Computed properties of HgZn4Se2S2Te (Pm)

HgZn4Se2S2Te was derived from CdZn4Se4Te (R3m; itself made from CdZn4Se5 by substitution) by replacing Cd by Hg, then replacing 50% of the Se by S in an ordered pattern.

How was it computed?
We optimised the atoms and lattice with plane-wave PBEsol in VASP, keeping the symmetry. We then ran the hybrid HSE06 (VASP) on the result.

Computing times, on virtual CPUs of a shared Intel Xeon server
Method | k-points | One run
PBEsol (VASP) | 6×3×2 | not given
r2SCAN (GPAW) | 6×3×2 | 19 min on 8 CPUs
PBE0 (VASP) | 3×2×1 | not given
HSE06 (VASP) | 3×2×1 | not given
One run is the wall time to compute the 20-atom cell from scratch, at fixed geometry with those k-points, plus any analysis of its bands, orbitals and charges, which differs between methods.

Spin-orbit coupling is left out of the properties listed below, though the crystal holds Hg and Te. The formation energy's elemental references include the S8 molecule.

Where are the atoms?
The crystal is monoclinic (Pm). Its primitive cell in fractional coordinates:
a, b, c = 3.999, 6.933, 16.906 Å; α, β, γ = 98.22°, 90°, 90°
Zn 0.5 0.1001 0.7798
Zn 0 0.5864 0.7869
Zn 0 0.1889 0.5987
Zn 0.5 0.7044 0.5946
Zn 0 0.7891 0.4122
Zn 0.5 0.3077 0.4084
Zn 0.5 0.9084 0.223
Zn 0 0.3867 0.2252
Se 0 0.9438 0.8275
Se 0 0.5454 0.6414
Se 0 0.1463 0.4536
Se 0 0.7448 0.2672
S 0.5 0.4395 0.8265
S 0.5 0.045 0.6402
S 0.5 0.6474 0.4548
S 0.5 0.2482 0.268
Hg 0 0.0198 0.9817
Hg 0.5 0.5039 0.9752
Te 0.5 0.8656 0.0654
Te 0 0.3785 0.0696

What is known of its stability?
At 0 K, the machine-learned potential PET-OMat-S+D3(BJ) finds a vibration that is very soft or unstable. Its PBEsol energy of mixing from HgZn4Se4Te and HgZn4S4Te in the R3m structure is +5 meV/atom.

What does the calculation predict?
Band gap (eV): PBEsol gives 0.00, HSE06 gives 0.27
Formation energy (eV/atom): PBEsol gives −0.521
Volume per atom (Å³): PBEsol gives 23.20

It has no band gap in PBEsol. PBE0 typically makes a semiconductor's gap 0.5 eV too wide. The hybrid PBE0 in the program VASP disagrees on the band gap, giving 0.77 eV. r2SCAN in the program GPAW disagrees on the formation energy, giving −0.680 eV/atom. mBEEF in the program VASP has no result, as its relaxation didn't settle in 14 steps.